Relaxed structures: LaCuOSe

One point defect at a time was put into LaCuOSe: Se vacancy; La vacancy; Cu interstitial. The perfect cell has 32 atoms. Its lattice was held, and the atoms relaxed.

A neutral Se vacancy in LaCuOSe (P4/nmm), 32-atom cell, relaxed in PBE (VASP):
31
Lattice="0 8.1488 0 -8.1488 0 0 4.0744 4.0744 8.855" pbc="T T T"
O -2 2.036 0.005
O -4.063 4.073 0.002
O -6.093 6.11 0.016
O -4.063 8.148 0.002
O -6.103 2.036 0.099
O -8.121 4.06 0.053
O -8.121 8.16 0.053
La -2.041 4.076 1.244
La -2.041 8.144 1.244
La -6.062 4.092 1.267
La -6.062 8.128 1.267
Se -4.053 6.11 2.917
Se 0.01 6.11 2.891
Se -3.863 2.036 3.033
Cu -1.484 2.036 4.161
Cu -0.105 4.136 4.317
Cu -0.105 8.084 4.317
Cu -4.046 4.093 4.438
Cu -4.046 8.127 4.438
Cu -6.092 6.11 4.465
Cu -2.066 6.11 4.471
Cu 1.106 10.185 4.459
Se 2.024 4.023 5.829
Se 2.024 8.197 5.829
Se -2.027 4.073 5.939
Se -2.027 8.147 5.939
La -4.038 6.11 7.645
La 0.011 6.11 7.626
La -4.059 10.185 7.637
La 0.006 10.185 7.6
O 2.049 10.185 8.832

A neutral La vacancy in LaCuOSe (P4/nmm), 32-atom cell, relaxed in PBE (VASP):
{"group": "I4mm", "cell": {"a": 8.149, "c": 17.71}, "sites": [["Cu", "8d", 0, 0.247, 0.0014], ["Cu", "8d", 0, 0.2478, 0.5007], ["La", "2a", 0, 0, 0.1781], ["La", "4b", 0, 0.5, 0.1827], ["La", "8c", 0.2463, 0.2463, 0.8131], ["O", "8d", 0, 0.2443, 0.2454], ["O", "8d", 0, 0.2741, 0.758], ["Se", "2a", 0, 0, 0.4186], ["Se", "2a", 0, 0, 0.9182], ["Se", "4b", 0, 0.5, 0.422], ["Se", "8c", 0.2489, 0.2489, 0.5803]]}

A neutral Cu interstitial in LaCuOSe (P4/nmm), 32-atom cell, relaxed in PBE (VASP):
33
Lattice="0 8.1488 0 -8.1488 0 0 4.0744 4.0744 8.855" pbc="T T T"
O -8.099 3.991 0
O -8.098 8.112 0.003
O -6.049 6.053 0.057
La -2.013 4.009 1.199
La -2.013 8.096 1.201
La -6.071 3.991 1.25
La -6.071 8.114 1.253
Se -4 1.98 2.582
Se -0.16 1.977 2.802
Se -4.031 6.049 2.84
Se 0.031 6.049 2.81
Cu -0.01 4.203 4.436
Cu -6.108 6.049 4.415
Cu -1.932 6.047 4.418
Cu -0.012 7.892 4.438
Cu -3.88 4.292 4.489
Cu -3.893 7.787 4.51
Cu -2.097 10.123 4.492
Cu 1.189 10.122 4.665
Cu -4.558 10.118 4.849
Se 2.094 3.986 5.814
Se 2.088 8.112 5.815
Se -1.932 4.045 5.96
Se -1.933 8.056 5.957
La -4.015 6.051 7.615
La 0.03 6.051 7.636
La 0.014 10.127 7.648
La -3.999 10.127 7.713
O -2.016 6.051 8.849
O 2.089 6.052 8.768
O 0.027 8.101 8.823
O 2.062 10.127 8.831
O 0.027 12.152 8.826
